Crystal record: TaNbS2Se2 (P-6m2)

TaNbS2Se2 was built from MoReS2Se2 (P-6m2; itself made from MoS2 by substitution) by replacing Mo by Ta, then replacing Re by Nb.

How was it computed?
PBE+D3(BJ): plane-wave DFT (VASP), gave the structure

Computing times, on virtual CPUs of a shared server
Method | k-points | One run
PBE+D3(BJ) (VASP) | 13×13×3 | 91 s on 1 CPU
r2SCAN (VASP) | 13×13×3 | 6.1 min on 1 CPU
One run is the wall time to compute the 6-atom cell from scratch, at fixed geometry with those k-points, plus any analysis of its bands, orbitals and charges, which differs between methods.

The density of states is a broadened average over interpolated bands, and can be 20% or more from the value at the Fermi level itself. The formation energy's elemental references include the S8 molecule.

Where are the atoms?
The crystal is hexagonal (P-6m2). Its primitive cell in extended XYZ format, in Å:
6
Lattice="3.3633 0 0 -1.6817 2.9127 0 0 0 12.2646" pbc="T T T"
S 1.682 0.971 4.591
S 1.682 0.971 7.674
Se 0 1.942 1.706
Se 0 1.942 10.558
Ta 1.682 0.971 0
Nb 0 1.942 6.132

What does the calculation predict?
Property | PBE+D3(BJ)
Formation energy (eV/atom) | −0.977
Volume per atom (Å³) | 20.02
Density of states at E_F (states/eV per atom) | 0.86

It has no band gap in PBE+D3(BJ), and the states at the Fermi level are mainly Nb d and Ta d.